Relaxed structures: TiPd2

In TiPd2, one Ti atom in 9 was replaced by Cd or In. All runs used one cell of 27 atoms, in which the atoms and the lattice relaxed.

TiPd2 (I4/mmm), relaxed in r2SCAN+D3(BJ)-ATM:
{"group": "I4/mmm", "cell": {"a": 3.238, "c": 8.64}, "sites": [["Pd", "4e", 0, 0, 0.3427], ["Ti", "2a", 0, 0, 0]]}

Cd substituting for Ti in TiPd2 (I4/mmm), 1 in 9, relaxed in r2SCAN:
{"group": "I4/mmm", "cell": {"a": 9.736, "c": 8.748}, "sites": [["Cd", "2a", 0, 0, 0], ["Pd", "4e", 0, 0, 0.344], ["Pd", "16m", 0.172, 0.172, 0.159], ["Pd", "16n", 0, 0.3345, 0.3441], ["Ti", "8h", 0.1669, 0.1669, 0.5], ["Ti", "8i", 0, 0.3317, 0]]}

Cd substituting for Ti in TiPd2 (I4/mmm), 1 in 9, relaxed in PBEsol:
{"group": "I4/mmm", "cell": {"a": 9.69, "c": 8.639}, "sites": [["Cd", "2a", 0, 0, 0], ["Pd", "4e", 0, 0, 0.3436], ["Pd", "16m", 0.1717, 0.1717, 0.16], ["Pd", "16n", 0, 0.3346, 0.3434], ["Ti", "8h", 0.167, 0.167, 0.5], ["Ti", "8i", 0, 0.3315, 0]]}

Cd substituting for Ti in TiPd2 (I4/mmm), 1 in 9, relaxed in r2SCAN+D3(BJ)-ATM:
{"group": "I4/mmm", "cell": {"a": 9.711, "c": 8.717}, "sites": [["Cd", "2a", 0, 0, 0], ["Pd", "4e", 0, 0, 0.3438], ["Pd", "16m", 0.1718, 0.1718, 0.1593], ["Pd", "16n", 0, 0.3344, 0.3439], ["Ti", "8h", 0.167, 0.167, 0.5], ["Ti", "8i", 0, 0.3318, 0]]}

Cd substituting for Ti in TiPd2 (I4/mmm), 1 in 9, relaxed in HSE06:
{"group": "I4/mmm", "cell": {"a": 9.678, "c": 8.834}, "sites": [["Cd", "2a", 0, 0, 0], ["Pd", "4e", 0, 0, 0.3454], ["Pd", "16m", 0.1724, 0.1724, 0.1575], ["Pd", "16n", 0, 0.3343, 0.3455], ["Ti", "8h", 0.1669, 0.1669, 0.5], ["Ti", "8i", 0, 0.3322, 0]]}

In substituting for Ti in TiPd2 (I4/mmm), 1 in 9, relaxed in r2SCAN:
{"group": "I4/mmm", "cell": {"a": 9.749, "c": 8.738}, "sites": [["In", "2a", 0, 0, 0], ["Pd", "4e", 0, 0, 0.3443], ["Pd", "16m", 0.1716, 0.1716, 0.1592], ["Pd", "16n", 0, 0.3342, 0.344], ["Ti", "8h", 0.1667, 0.1667, 0.5], ["Ti", "8i", 0, 0.333, 0]]}

In substituting for Ti in TiPd2 (I4/mmm), 1 in 9, relaxed in PBEsol:
{"group": "I4/mmm", "cell": {"a": 9.703, "c": 8.637}, "sites": [["In", "2a", 0, 0, 0], ["Pd", "4e", 0, 0, 0.3439], ["Pd", "16m", 0.1715, 0.1715, 0.1599], ["Pd", "16n", 0, 0.3342, 0.3433], ["Ti", "8h", 0.1667, 0.1667, 0.5], ["Ti", "8i", 0, 0.3329, 0]]}

In substituting for Ti in TiPd2 (I4/mmm), 1 in 9, relaxed in r2SCAN+D3(BJ)-ATM:
{"group": "I4/mmm", "cell": {"a": 9.723, "c": 8.711}, "sites": [["In", "2a", 0, 0, 0], ["Pd", "4e", 0, 0, 0.344], ["Pd", "16m", 0.1714, 0.1714, 0.1594], ["Pd", "16n", 0, 0.3342, 0.3438], ["Ti", "8h", 0.1667, 0.1667, 0.5], ["Ti", "8i", 0, 0.333, 0]]}

In substituting for Ti in TiPd2 (I4/mmm), 1 in 9, relaxed in HSE06:
{"group": "I4/mmm", "cell": {"a": 9.699, "c": 8.802}, "sites": [["In", "2a", 0, 0, 0], ["Pd", "4e", 0, 0, 0.3456], ["Pd", "16m", 0.1716, 0.1716, 0.1581], ["Pd", "16n", 0, 0.334, 0.3452], ["Ti", "8h", 0.1667, 0.1667, 0.5], ["Ti", "8i", 0, 0.3335, 0]]}
